Crystal record: SrY3Pd4 (Cm)

This crystal was derived from YPd (Cmcm) by replacing 25% of the Y by Sr in an ordered pattern.

VASP relaxed the cell in r2SCAN, with PBE PAW potentials (Sr_sv, Y_sv, Pd), a 450 eV cutoff, Gaussian smearing of 0.1 eV. A copy was also relaxed with PBEsol (VASP) and the machine-learned potential PET-MAD-S 1.6.

Computing times, on virtual CPUs of a shared AMD EPYC server
Method | k-points | One run
r2SCAN (VASP) | 8×7×7 | 3.8 min on 8 CPUs
PBEsol (VASP) | 8×7×7 | 3 min on 4 CPUs
MS0 (VASP) | 8×7×7 | 12 min on 6 CPUs
PET-MAD-S 1.6 | n/a | under 1 s on 1 CPU
One run is the wall time to compute the 8-atom cell from scratch, at fixed geometry with those k-points, plus any analysis of its bands, orbitals and charges, which differs between methods.

The density of states is a broadened average over interpolated bands, and can be 20% or more from the value at the Fermi level itself.

Formation energy (eV/atom): r2SCAN gives −0.821, PBEsol gives −0.760, PET-MAD-S 1.6 gives −0.822
Volume per atom (Å³): r2SCAN gives 23.41, PBEsol gives 22.53, PET-MAD-S 1.6 gives 23.36
Bulk modulus (GPa): PET-MAD-S 1.6 gives 67
Density of states within 0.4 eV of E_F (states/eV per atom): r2SCAN gives 0.60, PBEsol gives 0.63

It has no band gap in r2SCAN.

At 0 K, PET-MAD-S 1.6 finds no imaginary vibration in a supercell of 64 atoms. Its r2SCAN energy of mixing from YPd and SrPd in the Cmcm structure is +43 meV/atom.

{"space_group": "Cm (No. 8)", "abc_angstrom": [7.735, 8.974, 5.733], "angles": [90, 109.79, 90], "sites": [["Sr", "2a", 0.6994, 0, 0.2878], ["Y", "2a", 0.1926, 0, 0.2736], ["Y", "4b", 0.0569, 0.2559, 0.7302], ["Pd", "2a", 0.8553, 0, 0.8492], ["Pd", "2a", 0.3114, 0, 0.8102], ["Pd", "4b", 0.4137, 0.2452, 0.1594]]}